Crystal record: Co7Cu (Fm-3m)

This crystal was modelled from Pt7Cu (Fm-3m) by replacing Pt by Co.

VASP relaxed the cell in r2SCAN, with PBE PAW potentials (Co, Cu), a 500 eV cutoff, Gaussian smearing of 0.1 eV. That geometry also served for PBEsol+SOC (VASP). A copy was also relaxed with PBEsol (VASP) and the machine-learned potential MACE-MPA-0.

Computing times, on virtual CPUs of a shared Intel Xeon server
Method | k-points | One run
r2SCAN (VASP) | 8×8×8 | not given
PBEsol (VASP) | 8×8×8 | not given
PBEsol+SOC (VASP) | 8×8×8 | not given
MACE-MPA-0 | n/a | under 1 s on 1 CPU
PBEsol+DMFT (w2dynamics) | 14×14×14 | 13 min on 8 CPUs
One run is the wall time to compute the 8-atom cell from scratch, at fixed geometry with those k-points, plus any analysis of its bands, orbitals and charges, which differs between methods. DMFT's k-points and times are for primitive cells, which can have fewer atoms, and one run covers its bands and all the iterations of its loop.

r2SCAN tends to overstate a metal's moments. The density of states is a broadened average over interpolated bands, and can be 20% or more from the value at the Fermi level itself. The spins were started parallel, and another order may lie lower.

data_Co7Cu
_symmetry_space_group_name_H-M 'Fm-3m'
_symmetry_Int_Tables_number 225
_cell_length_a 7.037
_cell_length_b 7.037
_cell_length_c 7.037
_cell_angle_alpha 90
_cell_angle_beta 90
_cell_angle_gamma 90
loop_
_atom_site_label
_atom_site_fract_x
_atom_site_fract_y
_atom_site_fract_z
Cu1 0 0 0.5
Co1 0 0 0
Co2 0 0.25 0.25

Property | Method and value
Formation energy (eV/atom) | r2SCAN gives 0.046, PBEsol gives 0.082, MACE-MPA-0 gives 0.074
Spin moment per atom (μB) | r2SCAN gives 1.60, PBEsol gives 1.36, PBEsol+SOC gives 1.42
Volume per atom (Å³) | r2SCAN gives 10.89, PBEsol gives 10.45, MACE-MPA-0 gives 11.04
Bulk modulus (GPa) | MACE-MPA-0 gives 202
Density of states at E_F (states/eV per atom) | r2SCAN gives 0.89, PBEsol gives 1.15, PBEsol+SOC gives 1.28

It has no band gap in r2SCAN, and the states at the Fermi level are mainly Co d. Dynamical mean-field theory (PBEsol+DMFT in w2dynamics; U = 7.3 eV and J = 0.88 eV on Co d) describes the paramagnet at 600 K. Such results depend on U and J. The paramagnet is a metal whose quasiparticles are damped, so its mass enhancement is rough. It has a mass enhancement of 2.6 and unscreened d moments of up to 0.9 μB.

At 0 K, MACE-MPA-0 finds no imaginary vibration in a supercell of 64 atoms. In r2SCAN it is unstable against its elements.